Tetragonal Y3Mn6Al2 from first principles

The starting structure is that of Tb3Ni6Al2 (Im-3m), with Ni replaced by Mn, and Tb replaced by Y.

VASP relaxed the atoms and the lattice in PBE, with PBE PAW potentials (Al, Mn_pv, Y_sv), a 520 eV cutoff, Gaussian smearing of 0.1 eV and 4×4×4 k-points along the computed cell's own vectors. The spins are collinear and spin–orbit coupling is left out, so no moment has an orbital part. An atom's moment is the part within a sphere round it, so the atoms' moments needn't add up to the cell's. In a test, such moments on V to Ni lay typically 0.2 to 0.4 μB from measured ordered moments. In a test, a search of spin orders like the one below ended with antiparallel spins for three in four known antiferromagnets, and with parallel ones for seven in eight ferromagnets.

Computing times, on virtual CPUs of a shared Intel Xeon server
Method | k-points | Work | Runs | Total CPU time
PBE (VASP) | 4×4×4 | 1 cell of 22 atoms, relaxed | 9 | 9.8 h
A total includes any relaxation, mostly from another method's geometry, and further runs for band edges, spin states, other properties or references, whose cells and meshes can differ.

The PBE formation energy is against the pure elements, each relaxed by the same method, and has no fitted corrections. In a test on known compounds, such values lay typically 0.05 eV per atom from measured enthalpies, and over 0.18 in one case of ten. It doesn't show whether the crystal is stable against other compounds.

The crystal is tetragonal (I-42m). Its 22-atom cell in JSON:
{"lattice_angstrom": [[-4.6382, 4.6107, 4.6107], [4.6382, -4.6107, 4.6107], [4.6382, 4.6107, -4.6107]], "species": ["Al", "Al", "Al", "Al", "Mn", "Mn", "Mn", "Mn", "Mn", "Mn", "Mn", "Mn", "Mn", "Mn", "Mn", "Mn", "Y", "Y", "Y", "Y", "Y", "Y"], "fractional": [[0.0, 0.0131, 0.5077], [0.0, 0.5077, 0.0131], [0.4946, 0.9869, 0.9869], [0.5054, 0.4923, 0.4923], [0.3457, 0.3404, 0.6776], [0.6543, 0.9947, 0.3319], [0.0, 0.6586, 0.3541], [0.6543, 0.3319, 0.9947], [0.3457, 0.6776, 0.3404], [0.0, 0.3541, 0.6586], [0.3372, 0.6596, 0.0053], [0.3372, 0.0053, 0.6596], [0.6955, 0.3414, 0.3414], [0.6628, 0.6681, 0.3224], [0.6628, 0.3224, 0.6681], [0.3045, 0.6459, 0.6459], [0.7192, 0.7192, 0.0], [0.2808, 0.0, 0.2808], [0.0, 0.2628, 0.2628], [0.2808, 0.2808, 0.0], [0.7192, 0.0, 0.7192], [0.0, 0.7372, 0.7372]]}

Spin moments in μB, in the same order of atoms:
PBE: −0.02 −0.02 0.02 0.02 2.82 2.82 2.98 2.82 2.82 2.98 −2.82 −2.82 −2.98 −2.82 −2.82 −2.98 0.00 0.00 −0.22 0.00 0.00 0.22

Property | Method and value
Net spin moment of the 22-atom cell | PBE gives 0.00 μB
Formation energy | PBE gives −0.075 eV/atom
Volume | PBE gives 17.93 Å³ per atom

In PBE the state given has antiparallel spins that cancel, and no gap or one of under 0.1 eV. Its spins started with sizes of 4 μB on Mn. The crystal was first relaxed from a start with parallel spins, and two other patterns of signs were then tried at that geometry. The lower lay 16 meV per atom of Mn below the first state, so it was relaxed in its turn and is the one given. The first had parallel spins, with a net moment of 32.23 μB for this cell. An order that wasn't tried may lie lower. The relaxation kept the symmetry of the atoms and their starting spins. Any distortions of under 0.02 Å were then averaged out. The crystal started in the space group Im-3m and ended in I-42m. That change may belong to this one state at 0 K, and need not be seen in a sample.